Tetragonal Na3LiSe2 from first principles

Na3LiSe2 was derived from Na3LiS2 (P-4m2) by replacing S by Se.

VASP relaxed the cell in r2SCAN, with PBE PAW potentials (Li_sv, Na_pv, Se), a 520 eV cutoff, Gaussian smearing of 0.02 eV. That geometry also served for the hybrid HSE06 (VASP).

Computing times, on virtual CPUs of a shared Intel Xeon server
Method | k-points | One run
r2SCAN (VASP) | 6×6×4 | not given
rSCAN (GPAW) | 6×6×4 | 3.7 min on 2 CPUs
r2SCAN0 (VASP) | 3×3×2 | not given
HSE06 (VASP) | 3×3×2 | not given
HSE06+BSE (VASP) | 7×7×5 | not given
One run is the wall time to compute the 6-atom cell from scratch, at fixed geometry with those k-points, plus any analysis of its bands, orbitals and charges, which differs between methods. The time of a method with +BSE in its name includes its semilocal bands and screening, but not the run whose gap it borrows.

A mobility here is the drift mobility that phonons alone allow, with no impurities, defects or alloy disorder; a Hall mobility can be 0.6 to 2 times that. It is from the Boltzmann equation at the r2SCAN geometry, with bands fitted to a separate HSE06 run and spin–orbit coupling added. The phonons and couplings are PBEsol's, as the program for them takes no meta-GGA. The phonons are adjusted to match the speeds of sound and zone-centre vibrations of r2SCAN (VASP), and PBEsol's permittivity is lowered by a rule tuned to measured ones. In tests with r2SCAN the mobility was 0.7 to 1.2 times the highest measured one for the purest crystals (Si, Ge, GaAs and InP). Across 33 crystals this ratio was typically 1.3, as it was with PBEsol, and between 0.8 and 5 in four cases out of five. A change of under about 10% can be numerical.

The crystal is tetragonal (P-4m2). Its primitive cell in extended XYZ format, in Å:
6
Lattice="4.6696 0 0 0 4.6696 0 0 0 6.6118" pbc="T T T"
Li 0 0 3.306
Na 0 0 0
Na 2.335 2.335 0
Na 2.335 2.335 3.306
Se 0 2.335 1.737
Se 2.335 0 4.875

Band gap (eV): r2SCAN gives 2.93, HSE06 gives 3.25
Formation energy (eV/atom): r2SCAN gives −1.284
Volume per atom (Å³): r2SCAN gives 24.03
Electron mobility at 300 K (mean over directions), in cm²/(V s): r2SCAN gives 80.8

In r2SCAN the gap is direct; the valence edge is mainly Se p; the conduction edge is mainly Se s and Na s. r2SCAN0 typically makes a semiconductor's gap 0.7 eV too wide. The hybrid r2SCAN0 in the program VASP disagrees on the band gap, giving 4.25 eV. Excitons were added by the Bethe-Salpeter equation (HSE06+BSE, in VASP), on r2SCAN bands moved rigidly to the gap of HSE06. The equation's k-mesh and limited bands can put its refractive index 5% off, or 10% near the absorption edge. HSE06's gap is often 1 to 3 eV too narrow in a wide-gap crystal, and about 1 eV in a thin film, which puts the excitons too low by as much, and an index up to 15% too high. In HSE06+BSE, the mean refractive index at 589 nm is 2.43.

At 0 K, r2SCAN finds no imaginary vibration at the zone centre, though BEEF-vdW in the program VASP finds it unstable, with imaginary vibration at the zone centre (down to 254i cm⁻¹).